Relaxed structures: YNi3Si2

One point defect at a time was put into YNi3Si2: Si vacancy; Y vacancy. The perfect cell has 36 atoms. Its lattice was held, and the atoms relaxed.

YNi3Si2 (P63/mmc), relaxed in r2SCAN (VASP):
{"group": "P6_3/mmc", "cell": {"a": 3.903, "c": 12.909}, "sites": [["Ni", "2a", 0, 0, 0], ["Ni", "4f", "1/3", "2/3", 0.0863], ["Si", "4f", "1/3", "2/3", 0.5948], ["Y", "2b", 0, 0, 0.25]]}

YNi3Si2 (P63/mmc), relaxed in PBEsol (VASP):
{"group": "P6_3/mmc", "cell": {"a": 3.897, "c": 12.742}, "sites": [["Ni", "2a", 0, 0, 0], ["Ni", "4f", "1/3", "2/3", 0.5868], ["Si", "4f", "1/3", "2/3", 0.0965], ["Y", "2b", 0, 0, 0.25]]}

A neutral Si vacancy in YNi3Si2 (P63/mmc), 36-atom cell, relaxed in r2SCAN (VASP):
{"group": "P31m", "cell": {"a": 6.76, "c": 12.909}, "sites": [["Ni", "1a", 0, 0, 0.0861], ["Ni", "1a", 0, 0, 0.4482], ["Ni", "2b", "1/3", "2/3", 0.0865], ["Ni", "2b", "1/3", "2/3", 0.4115], ["Ni", "3c", 0, 0.3105, 0.5869], ["Ni", "3c", 0, 0.3329, 0.9095], ["Ni", "3c", 0, 0.6491, 0.501], ["Ni", "3c", 0, 0.6658, 0.9978], ["Si", "1a", 0, 0, 0.9052], ["Si", "2b", "1/3", "2/3", 0.592], ["Si", "2b", "1/3", "2/3", 0.9047], ["Si", "3c", 0, 0.3255, 0.407], ["Si", "3c", 0, 0.3322, 0.0928], ["Y", "3c", 0, 0.6621, 0.2506], ["Y", "3c", 0, 0.6656, 0.7454]]}

A neutral Si vacancy in YNi3Si2 (P63/mmc), 36-atom cell, relaxed in PBEsol (VASP):
{"group": "P31m", "cell": {"a": 6.75, "c": 12.742}, "sites": [["Ni", "1a", 0, 0, 0.0883], ["Ni", "1a", 0, 0, 0.4511], ["Ni", "2b", "1/3", "2/3", 0.0875], ["Ni", "2b", "1/3", "2/3", 0.4093], ["Ni", "3c", 0, 0.3071, 0.5882], ["Ni", "3c", 0, 0.333, 0.9079], ["Ni", "3c", 0, 0.647, 0.5014], ["Ni", "3c", 0, 0.6661, 0.9976], ["Si", "1a", 0, 0, 0.9053], ["Si", "2b", "1/3", "2/3", 0.5924], ["Si", "2b", "1/3", "2/3", 0.9032], ["Si", "3c", 0, 0.3251, 0.4063], ["Si", "3c", 0, 0.3323, 0.0935], ["Y", "3c", 0, 0.6629, 0.2507], ["Y", "3c", 0, 0.6663, 0.7453]]}

A neutral Y vacancy in YNi3Si2 (P63/mmc), 36-atom cell, relaxed in r2SCAN (VASP):
{"group": "P-62m", "cell": {"a": 6.76, "c": 12.909}, "sites": [["Ni", "2e", 0, 0, 0.2425], ["Ni", "4h", "1/3", "2/3", 0.2497], ["Ni", "6i", 0, 0.3424, 0.1659], ["Ni", "6i", 0, 0.6677, 0.3335], ["Si", "6i", 0, 0.3341, 0.3459], ["Si", "6i", 0, 0.6793, 0.152], ["Y", "1b", 0, 0, 0.5], ["Y", "2c", "1/3", "2/3", 0], ["Y", "2d", "1/3", "2/3", 0.5]]}

A neutral Y vacancy in YNi3Si2 (P63/mmc), 36-atom cell, relaxed in PBEsol (VASP):
{"group": "P-62m", "cell": {"a": 6.75, "c": 12.742}, "sites": [["Ni", "2e", 0, 0, 0.2417], ["Ni", "4h", "1/3", "2/3", 0.249], ["Ni", "6i", 0, 0.3437, 0.1651], ["Ni", "6i", 0, 0.6678, 0.333], ["Si", "6i", 0, 0.3343, 0.3474], ["Si", "6i", 0, 0.6816, 0.1487], ["Y", "1b", 0, 0, 0.5], ["Y", "2c", "1/3", "2/3", 0], ["Y", "2d", "1/3", "2/3", 0.5]]}
